Zr4CoRh (P4/mmm)

Zr4CoRh was modelled from Ti2Rh (I4/mmm) by replacing Ti by Zr, then making a 1 + 1 superlattice of Rh and Co (001) planes.

How was it computed?
VASP relaxed the cell in r2SCAN, with PBE PAW potentials (Co, Zr_sv, Rh_pv), a 450 eV cutoff, Gaussian smearing of 0.1 eV. That geometry also served for PBEsol+SOC (VASP). A copy was also relaxed with PBEsol (GPAW).

Computing times, on virtual CPUs of a shared Intel Xeon server
Method | k-points | One run
r2SCAN (VASP) | 12×12×4 | not given
r2SCAN (GPAW) | 12×12×4 | 5.3 min on 8 CPUs
PBEsol (GPAW) | 12×12×4 | 2.2 min on 8 CPUs
PBEsol+SOC (VASP) | 12×12×4 | not given
revTPSS (VASP) | 12×12×4 | not given
PBEsol+DMFT (w2dynamics) | 10×10×4 | not given
One run is the wall time to compute the 6-atom cell from scratch, at fixed geometry with those k-points, plus any analysis of its bands, orbitals and charges, which differs between methods. DMFT's k-points and times are for primitive cells, which can have fewer atoms, and one run covers its bands and all the iterations of its loop.

r2SCAN tends to overstate a metal's moments. The density of states is a broadened average over interpolated bands, and can be 20% or more from the value at the Fermi level itself. Bulk Zr4CoRh (1 + 1 superlattice) was computed with parallel spins. At its relaxed geometry under PBEsol, one antiparallel start ends within 15 meV per magnetic atom, so the true order is left open. That test may not hold for r2SCAN, which finds much larger moments.

What does the calculation predict?
Method | Formation energy (eV/atom) | Spin moment per atom (μB) | Volume per atom (Å³) | Density of states within 0.4 eV of E_F (states/eV per atom)
r2SCAN | −0.401 | 0.20 | 19.02 | 0.83
PBEsol | −0.383 | 0.07 | 18.15 | 0.97
PBEsol+SOC | n/a | 0.10 | n/a | 1.02

It has no band gap in r2SCAN. Dynamical mean-field theory (PBEsol+DMFT in w2dynamics; U = 7.3 eV and J = 0.88 eV on Co d; U = 4.5 eV and J = 0.67 eV on Rh d) describes the paramagnet at 600 K. Such results depend on U and J. The paramagnet is a Fermi liquid. It has a mass enhancement of 1.4 and no large unscreened d moment.

What is known of its stability?
At 0 K, the machine-learned potential MACE-MPA-0 finds no imaginary vibration in a supercell of 24 atoms.

Where are the atoms?
The crystal is tetragonal (P4/mmm). Its primitive cell in extended XYZ format, in Å:
6
Lattice="3.274 0 0 0 3.274 0 0 0 10.6474" pbc="T T T"
Zr 0 0 3.681
Zr 1.637 1.637 9.051
Zr 1.637 1.637 1.597
Zr 0 0 6.967
Co 0 0 0
Rh 1.637 1.637 5.324